Relaxed structures: CsBC2F8

In CsBC2F8, one F atom in 16 (site 2 of 5) was replaced by O, Cl or Br. All runs used one cell of 24 atoms, in which the atoms and the lattice relaxed.

CsBC2F8 (P21/m), relaxed in r2SCAN (VASP):
{"group": "P2_1/m", "cell": {"a": 5.922, "b": 7.475, "c": 8.125, "beta": 101.14}, "sites": [["B", "2e", 0.3194, 0.75, 0.2001], ["C", "2e", 0.3144, 0.75, 0.403], ["C", "2e", 0.4201, 0.25, 0.8386], ["Cs", "2e", 0.0109, 0.25, 0.2269], ["F", "2e", 0.4245, 0.25, 0.0088], ["F", "2e", 0.4734, 0.25, 0.4926], ["F", "4f", 0.2023, 0.6043, 0.4528], ["F", "4f", 0.2056, 0.5957, 0.1254], ["F", "4f", 0.2909, 0.1039, 0.7772]]}

CsBC2F8 (P21/m), relaxed in PBEsol (VASP):
{"group": "P2_1/m", "cell": {"a": 6.028, "b": 7.501, "c": 8.158, "beta": 101.16}, "sites": [["B", "2e", 0.3162, 0.75, 0.2022], ["C", "2e", 0.3114, 0.75, 0.4046], ["C", "2e", 0.4278, 0.25, 0.8376], ["Cs", "2e", 0.0153, 0.25, 0.2216], ["F", "2e", 0.4334, 0.25, 0.0074], ["F", "2e", 0.4798, 0.25, 0.4918], ["F", "4f", 0.201, 0.6047, 0.4537], ["F", "4f", 0.2028, 0.596, 0.1274], ["F", "4f", 0.301, 0.1042, 0.7767]]}

O substituting for F (site 2 of 5) in CsBC2F8 (P21/m), 1 in 16, spin-polarized, relaxed in r2SCAN (VASP):
24
Lattice="5.9903 0 -0.0232 0 7.4961 0 -1.5525 0 7.8964" pbc="T T T"
F 2.489 1.874 0.108
F 1.039 4.468 0.942
F 1.039 6.776 0.942
C 3.204 5.622 1.223
B 1.6 5.622 1.537
F 3.877 4.53 1.705
F 3.877 6.714 1.705
Cs -0.214 1.874 1.938
C 1.254 5.622 3.155
F 0.51 4.535 3.552
F 0.51 6.709 3.552
O 2.095 1.874 3.917
F 2.348 5.622 3.985
F 4.027 0.774 4.369
F 4.027 2.974 4.369
C 3.155 1.874 4.544
Cs 4.718 5.622 6.017
F 0.54 0.783 6.151
F 0.54 2.966 6.151
B 2.792 1.874 6.419
C 1.186 1.874 6.644
F 3.378 0.729 6.9
F 3.378 3.02 6.9
F 1.886 5.622 7.757

O substituting for F (site 2 of 5) in CsBC2F8 (P21/m), 1 in 16, spin-polarized, relaxed in PBEsol (VASP):
24
Lattice="6.11 0 -0.0167 0 7.5825 0 -1.575 0 7.869" pbc="T T T"
F 2.598 1.896 0.103
F 1.025 4.531 0.952
F 1.025 6.843 0.952
C 3.202 5.687 1.216
B 1.597 5.687 1.545
F 3.875 4.593 1.694
F 3.875 6.78 1.694
Cs -0.103 1.896 1.952
C 1.261 5.687 3.168
F 0.518 4.599 3.568
F 0.518 6.774 3.568
O 2.179 1.896 3.892
F 2.361 5.687 3.989
F 4.117 0.795 4.341
F 4.117 2.996 4.341
C 3.244 1.896 4.518
Cs 4.755 5.687 6.033
F 0.638 0.803 6.115
F 0.638 2.989 6.115
B 2.891 1.896 6.388
C 1.277 1.896 6.613
F 3.481 0.749 6.876
F 3.481 3.043 6.876
F 1.85 5.687 7.72

Cl substituting for F (site 2 of 5) in CsBC2F8 (P21/m), 1 in 16, relaxed in r2SCAN (VASP):
24
Lattice="6.0433 0 0.1839 0 7.4354 0 -1.2902 0 8.1803" pbc="T T T"
F 2.551 1.859 0.134
F 1.054 4.423 1.07
F 1.054 6.73 1.07
C 3.212 5.577 1.404
B 1.602 5.577 1.68
Cs 5.609 1.859 1.916
F 3.873 4.485 1.907
F 3.873 6.668 1.907
C 1.224 5.577 3.289
F 0.466 4.49 3.665
F 0.466 6.663 3.665
Cl 2.369 1.859 3.852
F 2.294 5.577 4.148
F 4.436 0.769 4.835
F 4.436 2.948 4.835
C 3.633 1.859 5.112
Cs -0.986 5.577 6.412
F 0.854 0.766 6.466
F 0.854 2.952 6.466
B 3.131 1.859 6.697
C 1.518 1.859 6.958
F 3.657 0.705 7.324
F 3.657 3.013 7.324
F 2.194 5.577 8.233

Cl substituting for F (site 2 of 5) in CsBC2F8 (P21/m), 1 in 16, relaxed in PBEsol (VASP):
24
Lattice="6.1774 0 0.1714 0 7.4033 0 -1.3391 0 8.2894" pbc="T T T"
F 2.691 1.851 0.096
F 1.028 4.397 1.1
F 1.028 6.708 1.1
C 3.198 5.553 1.414
B 1.587 5.553 1.709
Cs 5.716 1.851 1.908
F 3.86 4.459 1.914
F 3.86 6.646 1.914
C 1.219 5.553 3.324
F 0.464 4.464 3.702
F 0.464 6.641 3.702
Cl 2.451 1.851 3.932
F 2.296 5.553 4.17
F 4.523 0.76 4.898
F 4.523 2.942 4.898
C 3.724 1.851 5.178
F 0.956 0.756 6.534
F 0.956 2.945 6.534
Cs -0.983 5.553 6.555
B 3.231 1.851 6.767
C 1.615 1.851 7.033
F 3.766 0.696 7.398
F 3.766 3.006 7.398
F 2.12 5.553 8.351

Br substituting for F (site 2 of 5) in CsBC2F8 (P21/m), 1 in 16, relaxed in r2SCAN (VASP):
24
Lattice="6.0363 0 0.3025 0 7.4607 0 -1.1245 0 8.3944" pbc="T T T"
F 2.6 1.865 0.277
F 1.059 4.442 1.064
F 1.059 6.749 1.064
C 3.211 5.596 1.436
B 1.595 5.596 1.684
F 3.865 4.504 1.947
F 3.865 6.687 1.947
Cs 5.61 1.865 2.038
C 1.184 5.596 3.286
F 0.417 4.509 3.645
F 0.417 6.682 3.645
Br 2.401 1.865 4.057
F 2.233 5.596 4.168
F 4.602 0.778 5.147
F 4.602 2.952 5.147
C 3.812 1.865 5.437
Cs -0.745 5.596 6.605
F 1.03 0.772 6.834
F 1.03 2.958 6.834
B 3.315 1.865 7.024
C 1.706 1.865 7.31
F 3.849 0.71 7.643
F 3.849 3.021 7.643
F 2.377 5.596 8.481

Br substituting for F (site 2 of 5) in CsBC2F8 (P21/m), 1 in 16, relaxed in PBEsol (VASP):
24
Lattice="6.183 0 0.2681 0 7.4205 0 -1.2035 0 8.4696" pbc="T T T"
F 2.703 1.855 0.183
F 1.034 4.41 1.103
F 1.034 6.721 1.103
C 3.201 5.565 1.446
B 1.584 5.565 1.721
Cs 5.724 1.855 2.006
F 3.857 4.472 1.952
F 3.857 6.658 1.952
C 1.192 5.565 3.329
F 0.43 4.477 3.695
F 0.43 6.653 3.695
Br 2.515 1.855 4.059
F 2.254 5.565 4.192
F 4.693 0.766 5.184
F 4.693 2.944 5.184
C 3.901 1.855 5.46
Cs -0.805 5.565 6.737
F 1.105 0.76 6.802
F 1.105 2.95 6.802
B 3.382 1.855 7.041
C 1.764 1.855 7.3
F 3.913 0.699 7.673
F 3.913 3.011 7.673
F 2.272 5.565 8.564
